Relaxed structures: MgSe

A uniaxial stress strained MgSe along [11-20]. Positive strain is tensile. The atoms and the rest of the lattice relaxed, so that the only stress is the imposed one.

MgSe (P63mc), relaxed in HSE06 (VASP):
{"group": "P6_3mc", "cell": {"a": 4.223, "c": 6.806}, "sites": [["Mg", "2b", "1/3", "2/3", 0.9997], ["Se", "2b", "1/3", "2/3", 0.3787]]}

MgSe (P63mc), relaxed in MN15 (VASP):
{"group": "P6_3mc", "cell": {"a": 4.231, "c": 6.834}, "sites": [["Mg", "2b", "1/3", "2/3", 0.9999], ["Se", "2b", "1/3", "2/3", 0.3785]]}

MgSe (P63mc), relaxed in WC (SIESTA):
{"group": "P6_3mc", "cell": {"a": 4.255, "c": 6.824}, "sites": [["Mg", "2b", "1/3", "2/3", 0.999], ["Se", "2b", "1/3", "2/3", 0.3794]]}

MgSe (P63mc), -0.75% uniaxial strain along [11-20], relaxed in HSE06 (VASP):
{"group": "Cmc2_1", "cell": {"a": 4.191, "b": 7.337, "c": 6.819}, "sites": [["Mg", "4a", 0, 0.3333, 0.4999], ["Se", "4a", 0, 0.3348, 0.1217]]}

MgSe (P63mc), -0.75% uniaxial strain along [11-20], relaxed in PBEsol (VASP):
{"group": "Cmc2_1", "cell": {"a": 4.188, "b": 7.332, "c": 6.797}, "sites": [["Mg", "4a", 0, 0.3332, 0.5002], ["Se", "4a", 0, 0.335, 0.1214]]}

MgSe (P63mc), -0.75% uniaxial strain along [11-20], relaxed in MN15 (VASP):
{"group": "Cmc2_1", "cell": {"a": 4.199, "b": 7.354, "c": 6.847}, "sites": [["Mg", "4a", 0, 0.3332, 0.4996], ["Se", "4a", 0, 0.335, 0.122]]}

MgSe (P63mc), -0.75% uniaxial strain along [11-20], relaxed in WC (SIESTA):
{"group": "Cmc2_1", "cell": {"a": 4.223, "b": 7.394, "c": 6.838}, "sites": [["Mg", "4a", 0, 0.3332, 0.5005], ["Se", "4a", 0, 0.335, 0.1211]]}

MgSe (P63mc), -1.5% uniaxial strain along [11-20], relaxed in HSE06 (VASP):
{"group": "Cmc2_1", "cell": {"a": 4.16, "b": 7.359, "c": 6.832}, "sites": [["Mg", "4a", 0, 0.3333, 0.4995], ["Se", "4a", 0, 0.3363, 0.1221]]}

MgSe (P63mc), -1.5% uniaxial strain along [11-20], relaxed in PBEsol (VASP):
{"group": "Cmc2_1", "cell": {"a": 4.156, "b": 7.356, "c": 6.811}, "sites": [["Mg", "4a", 0, 0.333, 0.4998], ["Se", "4a", 0, 0.3366, 0.1218]]}

MgSe (P63mc), -1.5% uniaxial strain along [11-20], relaxed in r2SCAN (VASP):
{"group": "Cmc2_1", "cell": {"a": 4.153, "b": 7.349, "c": 6.83}, "sites": [["Mg", "4a", 0, 0.3332, 0.4993], ["Se", "4a", 0, 0.3364, 0.1223]]}

MgSe (P63mc), -1.5% uniaxial strain along [11-20], relaxed in MN15 (VASP):
{"group": "Cmc2_1", "cell": {"a": 4.167, "b": 7.378, "c": 6.861}, "sites": [["Mg", "4a", 0, 0.3333, 0.4992], ["Se", "4a", 0, 0.3365, 0.1224]]}

MgSe (P63mc), -1.5% uniaxial strain along [11-20], relaxed in WC (SIESTA):
{"group": "Cmc2_1", "cell": {"a": 4.191, "b": 7.417, "c": 6.853}, "sites": [["Mg", "4a", 0, 0.3332, 0.5], ["Se", "4a", 0, 0.3365, 0.1216]]}

MgSe (P63mc), -2.25% uniaxial strain along [11-20], relaxed in HSE06 (VASP):
{"group": "Cmc2_1", "cell": {"a": 4.128, "b": 7.381, "c": 6.845}, "sites": [["Mg", "4a", 0, 0.3333, 0.4991], ["Se", "4a", 0, 0.3377, 0.1225]]}

MgSe (P63mc), -2.25% uniaxial strain along [11-20], relaxed in PBEsol (VASP):
{"group": "Cmc2_1", "cell": {"a": 4.124, "b": 7.378, "c": 6.825}, "sites": [["Mg", "4a", 0, 0.333, 0.4993], ["Se", "4a", 0, 0.3381, 0.1223]]}

MgSe (P63mc), -2.25% uniaxial strain along [11-20], relaxed in r2SCAN (VASP):
{"group": "Cmc2_1", "cell": {"a": 4.121, "b": 7.371, "c": 6.842}, "sites": [["Mg", "4a", 0, 0.3332, 0.4989], ["Se", "4a", 0, 0.3378, 0.1227]]}

MgSe (P63mc), -2.25% uniaxial strain along [11-20], relaxed in MN15 (VASP):
{"group": "Cmc2_1", "cell": {"a": 4.136, "b": 7.401, "c": 6.873}, "sites": [["Mg", "4a", 0, 0.3332, 0.4988], ["Se", "4a", 0, 0.338, 0.1228]]}

MgSe (P63mc), -2.25% uniaxial strain along [11-20], relaxed in WC (SIESTA):
{"group": "Cmc2_1", "cell": {"a": 4.159, "b": 7.44, "c": 6.868}, "sites": [["Mg", "4a", 0, 0.3331, 0.4996], ["Se", "4a", 0, 0.3381, 0.122]]}

MgSe (P63mc), -2.25% uniaxial strain along [11-20], other dimensions held, relaxed in HSE06 (VASP):
{"group": "Cmc2_1", "cell": {"a": 4.128, "b": 7.314, "c": 6.806}, "sites": [["Mg", "4a", 0, 0.3332, 0.4992], ["Se", "4a", 0, 0.3366, 0.1224]]}

MgSe (P63mc), -2.25% uniaxial strain along [11-20], other dimensions held, relaxed in PBEsol (VASP):
{"group": "Cmc2_1", "cell": {"a": 4.124, "b": 7.308, "c": 6.782}, "sites": [["Mg", "4a", 0, 0.3329, 0.4995], ["Se", "4a", 0, 0.337, 0.1221]]}

MgSe (P63mc), -2.25% uniaxial strain along [11-20], other dimensions held, relaxed in r2SCAN (VASP):
{"group": "Cmc2_1", "cell": {"a": 4.121, "b": 7.302, "c": 6.805}, "sites": [["Mg", "4a", 0, 0.3331, 0.4989], ["Se", "4a", 0, 0.3368, 0.1227]]}

MgSe (P63mc), -2.25% uniaxial strain along [11-20], other dimensions held, relaxed in MN15 (VASP):
{"group": "Cmc2_1", "cell": {"a": 4.136, "b": 7.328, "c": 6.834}, "sites": [["Mg", "4a", 0, 0.333, 0.4988], ["Se", "4a", 0, 0.3369, 0.1228]]}

MgSe (P63mc), -2.25% uniaxial strain along [11-20], other dimensions held, relaxed in WC (SIESTA):
{"group": "Cmc2_1", "cell": {"a": 4.159, "b": 7.37, "c": 6.824}, "sites": [["Mg", "4a", 0, 0.3331, 0.4997], ["Se", "4a", 0, 0.3369, 0.1219]]}
